Relaxed structures: Mg2SeI2

In Mg2SeI2, a fraction x of the I atoms was replaced by Br. Every composition used one cell of 10 atoms with 4 of these sites, and the atoms and the lattice relaxed.

Mg2SeI2 (P-3m1), relaxed in r2SCAN+D3(BJ) (our DFT code):
{"group": "P-3m1", "cell": {"a": 4.01, "c": 10.105}, "sites": [["I", "2d", "1/3", "2/3", 0.3218], ["Mg", "2d", "1/3", "2/3", 0.8476], ["Se", "1a", 0, 0, 0]]}

Mg2SeI2 (P-3m1), relaxed in rVV10 (our DFT code):
{"group": "P-3m1", "cell": {"a": 4.064, "c": 10.101}, "sites": [["I", "2d", "1/3", "2/3", 0.3268], ["Mg", "2d", "1/3", "2/3", 0.8448], ["Se", "1a", 0, 0, 0]]}

Mg2SeI2 (P-3m1), relaxed in PBEsol+D3(BJ) (VASP):
{"group": "P-3m1", "cell": {"a": 3.938, "c": 9.748}, "sites": [["I", "2d", "1/3", "2/3", 0.6679], ["Mg", "2d", "1/3", "2/3", 0.1563], ["Se", "1a", 0, 0, 0]]}

Mg2SeI2 (P-3m1), relaxed in LDA (SIESTA):
{"group": "P-3m1", "cell": {"a": 3.967, "c": 9.806}, "sites": [["I", "2d", "1/3", "2/3", 0.6678], ["Mg", "2d", "1/3", "2/3", 0.157], ["Se", "1a", 0, 0, 0]]}

Mg4Se2I3Br (Cm), relaxed in rVV10 (our DFT code):
{"group": "Cm", "cell": {"a": 21.172, "b": 4.025, "c": 6.956, "beta": 109.17}, "sites": [["Br", "2a", 0.3455, 0, 0.0113], ["I", "2a", 0.1647, 0.5, 0.9967], ["I", "2a", 0.165, 0, 0.4998], ["I", "2a", 0.3335, 0.5, 0.5003], ["Mg", "2a", 0.0767, 0, 0.7418], ["Mg", "2a", 0.078, 0.5, 0.2467], ["Mg", "2a", 0.4189, 0.5, 0.2464], ["Mg", "2a", 0.4204, 0, 0.7593], ["Se", "2a", 0.4982, 0, 0.4979], ["Se", "2a", 0.4991, 0.5, 0.9998]]}

Mg2SeIBr (C2/m), relaxed in rVV10 (our DFT code):
{"group": "C2/m", "cell": {"a": 20.554, "b": 3.988, "c": 6.857, "beta": 106.69}, "sites": [["Br", "4i", 0.0942, 0, 0.7813], ["I", "4i", 0.0798, 0.5, 0.271], ["Mg", "4i", 0.1686, 0.5, 0.0078], ["Mg", "4i", 0.1701, 0, 0.5191], ["Se", "4i", 0.2491, 0, 0.2498]]}

Mg2SeIBr (C2/m), relaxed in PBEsol+D3(BJ) (VASP):
{"group": "C2/m", "cell": {"a": 19.929, "b": 3.871, "c": 6.656, "beta": 106.88}, "sites": [["Br", "4i", 0.0919, 0, 0.7783], ["I", "4i", 0.0777, 0.5, 0.2688], ["Mg", "4i", 0.1681, 0.5, 0.0076], ["Mg", "4i", 0.1697, 0, 0.5182], ["Se", "4i", 0.2488, 0, 0.2493]]}

Mg2SeIBr (C2/m), relaxed in LDA (SIESTA):
{"group": "C2/m", "cell": {"a": 19.991, "b": 3.896, "c": 6.696, "beta": 107.19}, "sites": [["Br", "4i", 0.0909, 0, 0.775], ["I", "4i", 0.0772, 0.5, 0.2666], ["Mg", "4i", 0.1673, 0.5, 0.0053], ["Mg", "4i", 0.1693, 0, 0.5171], ["Se", "4i", 0.2487, 0, 0.2488]]}

Mg4Se2IBr3 (Cm), relaxed in rVV10 (our DFT code):
{"group": "Cm", "cell": {"a": 20.492, "b": 3.939, "c": 6.803, "beta": 109.33}, "sites": [["Br", "2a", 0.1611, 0.5, 0.9956], ["Br", "2a", 0.1613, 0, 0.4927], ["Br", "2a", 0.341, 0.5, 0.5072], ["I", "2a", 0.3278, 0, 0.9953], ["Mg", "2a", 0.0836, 0.5, 0.2491], ["Mg", "2a", 0.0845, 0, 0.7522], ["Mg", "2a", 0.4182, 0, 0.7471], ["Mg", "2a", 0.4196, 0.5, 0.2576], ["Se", "2a", 0.0009, 0, 0.0008], ["Se", "2a", 0.002, 0.5, 0.5023]]}

Mg2SeBr2 (C2/m), relaxed in r2SCAN+D3(BJ) (our DFT code):
{"group": "C2/m", "cell": {"a": 6.642, "b": 3.835, "c": 9.408, "beta": 90.01}, "sites": [["Br", "4i", 0.1666, 0.5, 0.6738], ["Mg", "4i", 0.1667, 0.5, 0.168], ["Se", "2a", 0, 0, 0]]}

Mg2SeBr2 (C2/m), relaxed in rVV10 (our DFT code):
{"group": "C2/m", "cell": {"a": 6.737, "b": 3.89, "c": 9.424, "beta": 90.01}, "sites": [["Br", "4i", 0.1667, 0.5, 0.3303], ["Mg", "4i", 0.1666, 0.5, 0.8295], ["Se", "2a", 0, 0, 0]]}

Mg2SeBr2 (started in C2/m), relaxed in PBEsol+D3(BJ) (VASP):
{"group": "P-3m1", "cell": {"a": 3.782, "c": 9.151}, "sites": [["Br", "2d", "1/3", "2/3", 0.3344], ["Mg", "2d", "1/3", "2/3", 0.8285], ["Se", "1a", 0, 0, 0]]}
